Relaxed structures: ScNbO4

In ScNbO4, one Nb atom in 4 was replaced by Na, Ag or Bi. All runs used one cell of 24 atoms, in which the atoms and the lattice relaxed.

Na substituting for Nb in ScNbO4 (P2/c), 1 in 4, spin-polarized, relaxed in HSE06:
24
Lattice="-4.6744 0 -5.2361 4.8282 0 -5.2374 4.7513 -5.8675 -0.0006" pbc="T T T"
Nb 2.571 -3.965 -9.19
Sc 0.135 -0.892 -9.164
O 3.74 -5.166 -8.278
O 3.488 -2.221 -8.203
O 1.58 -3.619 -7.288
O 1.158 -0.71 -7.277
Sc 4.906 -4.815 -6.551
Nb 2.472 -1.844 -6.546
O 3.364 -3.619 -5.805
O 3.786 -0.71 -5.815
O -0.923 -0.543 -5.681
O -1.211 -3.647 -5.428
O 1.455 -2.221 -4.889
O 1.204 -5.166 -4.814
O 6 -5.157 -4.689
O 5.927 -2.475 -4.474
Nb 2.372 -3.965 -3.902
Sc 0.058 -1.024 -3.928
O 3.691 -2.475 -3.383
O 3.618 -5.157 -3.168
O 1.326 -3.647 -2.428
O 1.038 -0.543 -2.174
Sc 4.712 -4.815 -1.305
Na 2.395 -2.014 -1.309

Na substituting for Nb in ScNbO4 (P2/c), 1 in 4, spin-polarized, relaxed in PBEsol:
24
Lattice="-4.7666 0 -5.2303 4.8517 0 -5.1671 4.8091 -5.7992 0.0316" pbc="T T T"
Nb 2.555 -3.947 -9.11
Sc 0.074 -0.895 -9.098
O 3.748 -5.129 -8.174
O 3.495 -2.238 -8.112
O 1.508 -3.55 -7.304
O 1.112 -0.713 -7.219
Nb 2.458 -1.849 -6.483
Sc 4.899 -4.759 -6.431
O 3.408 -3.55 -5.662
O 3.804 -0.713 -5.747
O -0.957 -0.488 -5.582
O -1.235 -3.577 -5.417
O 1.421 -2.238 -4.853
O 1.167 -5.129 -4.791
O 6.068 -5.126 -4.647
O 6.06 -2.426 -4.373
Nb 2.361 -3.947 -3.855
Sc 0.032 -1.039 -3.899
O 3.622 -2.426 -3.362
O 3.615 -5.126 -3.088
O 1.299 -3.577 -2.381
O 1.02 -0.488 -2.216
Sc 4.783 -4.759 -1.304
Na 2.415 -1.9 -1.284

Na substituting for Nb in ScNbO4 (P2/c), 1 in 4, spin-polarized, relaxed in r2SCAN:
24
Lattice="-4.7287 0 -5.2296 4.861 0 -5.21 4.7949 -5.8376 0.0098" pbc="T T T"
Nb 2.583 -3.967 -9.152
Sc 0.116 -0.897 -9.135
O 3.763 -5.156 -8.229
O 3.51 -2.234 -8.165
O 1.535 -3.578 -7.323
O 1.156 -0.698 -7.259
Sc 4.938 -4.772 -6.49
Nb 2.48 -1.838 -6.52
O 3.804 -0.698 -5.78
O 3.425 -3.578 -5.717
O -0.944 -0.521 -5.642
O -1.218 -3.604 -5.42
O 1.45 -2.234 -4.875
O 1.197 -5.156 -4.811
O 6.057 -5.159 -4.669
O 6.004 -2.458 -4.487
Nb 2.377 -3.967 -3.887
Sc 0.05 -1.049 -3.915
O 3.685 -2.458 -3.324
O 3.632 -5.159 -3.142
O 1.317 -3.604 -2.41
O 1.044 -0.521 -2.188
Sc 4.751 -4.772 -1.32
Na 2.414 -1.972 -1.3

Na substituting for Nb in ScNbO4 (P2/c), 1 in 4, spin-polarized, relaxed in r2SCAN+D3(BJ)-ATM:
24
Lattice="-4.7202 0 -5.2177 4.8503 0 -5.1964 4.7853 -5.8244 0.0106" pbc="T T T"
Nb 2.576 -3.959 -9.129
Sc 0.114 -0.895 -9.112
O 3.751 -5.149 -8.205
O 3.503 -2.234 -8.145
O 1.527 -3.566 -7.307
O 1.153 -0.692 -7.244
Sc 4.928 -4.76 -6.47
Nb 2.474 -1.829 -6.504
O 3.795 -0.692 -5.763
O 3.421 -3.566 -5.7
O -0.953 -0.515 -5.625
O -1.212 -3.589 -5.406
O 1.445 -2.234 -4.862
O 1.196 -5.149 -4.802
O 6.047 -5.156 -4.66
O 5.984 -2.459 -4.483
Nb 2.372 -3.959 -3.878
Sc 0.049 -1.048 -3.905
O 3.685 -2.459 -3.306
O 3.622 -5.156 -3.13
O 1.309 -3.589 -2.405
O 1.051 -0.515 -2.186
Sc 4.74 -4.76 -1.319
Na 2.409 -1.966 -1.296

Ag substituting for Nb in ScNbO4 (P2/c), 1 in 4, relaxed in HSE06:
24
Lattice="-4.6592 0 -5.0692 4.9156 0 -5.1645 4.7874 -5.6407 -0.0476" pbc="T T T"
Nb 2.565 -3.838 -8.965
Sc 0.224 -0.976 -8.955
O 3.876 -4.951 -8.232
O 3.632 -2.233 -7.978
O 1.512 -3.4 -7.405
O 1.311 -0.621 -7.21
Sc 4.875 -4.685 -6.431
Nb 2.554 -1.767 -6.42
O 3.797 -0.621 -5.63
O -1.031 -0.631 -5.546
O -1.195 -3.39 -5.418
O 3.596 -3.4 -5.435
O 1.476 -2.233 -4.862
O 6.279 -2.192 -4.812
O 6.009 -4.996 -4.708
O 1.232 -4.951 -4.608
Nb 2.543 -3.838 -3.875
Sc 0.096 -1.104 -3.838
O 3.758 -4.996 -3.062
O 3.489 -2.192 -2.958
O 1.388 -3.39 -2.258
O 1.223 -0.631 -2.129
Sc 4.892 -4.685 -1.34
Ag 2.426 -1.967 -1.303

Ag substituting for Nb in ScNbO4 (P2/c), 1 in 4, relaxed in PBEsol:
24
Lattice="-4.6712 0 -5.0601 4.9291 0 -5.1559 4.8002 -5.609 -0.0479" pbc="T T T"
Nb 2.568 -3.836 -8.945
Sc 0.226 -0.99 -8.939
O 3.894 -4.945 -8.206
O 3.653 -2.238 -7.95
O 1.494 -3.357 -7.404
O 1.317 -0.59 -7.212
Sc 4.891 -4.648 -6.419
Nb 2.561 -1.739 -6.409
O 3.806 -0.59 -5.606
O -1.026 -0.595 -5.52
O -1.193 -3.369 -5.39
O 3.629 -3.357 -5.414
O 1.47 -2.238 -4.868
O 6.295 -2.186 -4.791
O 6.019 -4.996 -4.711
O 1.229 -4.945 -4.612
Nb 2.554 -3.836 -3.873
Sc 0.097 -1.12 -3.831
O 3.775 -4.996 -3.047
O 3.499 -2.186 -2.967
O 1.386 -3.369 -2.272
O 1.219 -0.595 -2.142
Sc 4.902 -4.648 -1.338
Ag 2.432 -1.939 -1.301

Ag substituting for Nb in ScNbO4 (P2/c), 1 in 4, relaxed in r2SCAN:
24
Lattice="-4.6839 0 -5.0828 4.9369 0 -5.1739 4.8104 -5.6406 -0.0456" pbc="T T T"
Nb 2.569 -3.854 -8.981
Sc 0.221 -0.988 -8.975
O 3.892 -4.965 -8.239
O 3.652 -2.242 -7.984
O 1.501 -3.388 -7.428
O 1.316 -0.603 -7.236
Sc 4.899 -4.674 -6.444
Nb 2.563 -1.75 -6.433
O 3.81 -0.603 -5.631
O -1.035 -0.607 -5.545
O -1.197 -3.39 -5.417
O 3.625 -3.388 -5.439
O 1.474 -2.242 -4.882
O 6.299 -2.199 -4.81
O 6.034 -5.014 -4.725
O 1.234 -4.965 -4.628
Nb 2.557 -3.854 -3.885
Sc 0.095 -1.12 -3.846
O 3.776 -5.014 -3.058
O 3.512 -2.199 -2.973
O 1.387 -3.39 -2.276
O 1.224 -0.607 -2.148
Sc 4.911 -4.674 -1.339
Ag 2.437 -1.954 -1.305

Ag substituting for Nb in ScNbO4 (P2/c), 1 in 4, relaxed in r2SCAN+D3(BJ)-ATM:
24
Lattice="-4.6774 0 -5.0718 4.9323 0 -5.1648 4.8048 -5.6218 -0.0465" pbc="T T T"
Nb 2.568 -3.846 -8.964
Sc 0.223 -0.99 -8.957
O 3.889 -4.954 -8.222
O 3.653 -2.24 -7.966
O 1.496 -3.371 -7.418
O 1.318 -0.594 -7.224
Sc 4.895 -4.653 -6.435
Nb 2.562 -1.741 -6.421
O 3.806 -0.594 -5.618
O -1.035 -0.6 -5.532
O -1.192 -3.375 -5.403
O 3.627 -3.371 -5.424
O 1.471 -2.24 -4.876
O 6.292 -2.194 -4.805
O 6.028 -5.005 -4.72
O 1.235 -4.954 -4.621
Nb 2.556 -3.846 -3.878
Sc 0.096 -1.121 -3.839
O 3.773 -5.005 -3.05
O 3.509 -2.194 -2.965
O 1.384 -3.375 -2.274
O 1.226 -0.6 -2.146
Sc 4.906 -4.653 -1.336
Ag 2.434 -1.945 -1.303

Bi substituting for Nb in ScNbO4 (P2/c), 1 in 4, relaxed in HSE06:
24
Lattice="-4.7418 0 -5.1191 4.9218 0 -5.1407 4.8318 -5.7098 -0.0108" pbc="T T T"
Sc 0.157 -0.994 -8.977
Nb 2.542 -3.918 -8.91
O 3.836 -5.046 -8.165
O 3.59 -2.245 -8.004
O 1.49 -3.462 -7.359
O 1.278 -0.657 -7.218
Sc 4.956 -4.705 -6.409
Nb 2.528 -1.792 -6.418
O 3.779 -0.657 -5.617
O -0.988 -0.587 -5.558
O 3.566 -3.462 -5.477
O -1.26 -3.473 -5.395
O 1.467 -2.245 -4.831
O 1.22 -5.046 -4.67
O 6.067 -5.035 -4.659
O 6.238 -2.264 -4.742
Nb 2.515 -3.918 -3.926
Sc 0.067 -1.066 -3.847
O 3.731 -5.035 -3.058
O 3.56 -2.264 -2.975
O 1.395 -3.473 -2.3
O 1.123 -0.587 -2.137
Sc 4.843 -4.705 -1.308
Bi 2.438 -1.881 -1.288

Bi substituting for Nb in ScNbO4 (P2/c), 1 in 4, relaxed in PBEsol:
24
Lattice="-4.755 0 -5.1132 4.9273 0 -5.1272 4.8412 -5.6937 -0.007" pbc="T T T"
Sc 0.151 -0.989 -8.96
Nb 2.534 -3.923 -8.883
O 3.841 -5.048 -8.13
O 3.593 -2.245 -7.987
O 1.478 -3.439 -7.337
O 1.271 -0.635 -7.214
Sc 4.967 -4.68 -6.392
Nb 2.528 -1.772 -6.404
O 3.786 -0.635 -5.593
O 3.579 -3.439 -5.471
O -0.988 -0.556 -5.531
O -1.255 -3.465 -5.366
O 1.463 -2.245 -4.821
O 1.215 -5.048 -4.678
O 6.071 -5.042 -4.656
O 6.229 -2.276 -4.714
Nb 2.523 -3.923 -3.925
Sc 0.065 -1.082 -3.84
O 3.741 -5.042 -3.039
O 3.583 -2.276 -2.98
O 1.385 -3.465 -2.314
O 1.117 -0.556 -2.15
Sc 4.845 -4.68 -1.303
Bi 2.442 -1.863 -1.284

Bi substituting for Nb in ScNbO4 (P2/c), 1 in 4, relaxed in r2SCAN:
24
Lattice="-4.7644 0 -5.1324 4.937 0 -5.1464 4.8507 -5.7165 -0.007" pbc="T T T"
Sc 0.151 -0.997 -8.994
Nb 2.541 -3.936 -8.922
O 3.846 -5.063 -8.167
O 3.601 -2.251 -8.014
O 1.483 -3.459 -7.37
O 1.277 -0.643 -7.239
Sc 4.972 -4.701 -6.417
Nb 2.533 -1.78 -6.428
O -0.996 -0.571 -5.558
O 3.79 -0.643 -5.616
O 3.584 -3.459 -5.485
O -1.262 -3.476 -5.397
O 1.465 -2.251 -4.841
O 1.221 -5.063 -4.688
O 6.086 -5.056 -4.672
O 6.246 -2.277 -4.742
Nb 2.525 -3.936 -3.934
Sc 0.065 -1.08 -3.855
O 3.745 -5.056 -3.051
O 3.585 -2.277 -2.981
O 1.391 -3.476 -2.312
O 1.125 -0.571 -2.151
Sc 4.859 -4.701 -1.306
Bi 2.447 -1.874 -1.288

Bi substituting for Nb in ScNbO4 (P2/c), 1 in 4, relaxed in r2SCAN+D3(BJ)-ATM:
24
Lattice="-4.7586 0 -5.1215 4.931 0 -5.1355 4.8448 -5.6989 -0.007" pbc="T T T"
Sc 0.151 -0.997 -8.975
Nb 2.537 -3.927 -8.902
O 3.84 -5.052 -8.147
O 3.599 -2.248 -7.996
O 1.478 -3.444 -7.356
O 1.275 -0.636 -7.226
Sc 4.967 -4.682 -6.404
Nb 2.53 -1.771 -6.414
O 3.785 -0.636 -5.602
O 3.582 -3.444 -5.472
O -0.997 -0.564 -5.543
O -1.258 -3.461 -5.383
O 1.461 -2.248 -4.832
O 1.22 -5.052 -4.681
O 6.079 -5.047 -4.665
O 6.235 -2.275 -4.735
Nb 2.523 -3.927 -3.926
Sc 0.065 -1.081 -3.846
O 3.74 -5.047 -3.042
O 3.584 -2.275 -2.971
O 1.388 -3.461 -2.31
O 1.127 -0.564 -2.15
Sc 4.852 -4.682 -1.303
Bi 2.444 -1.865 -1.286
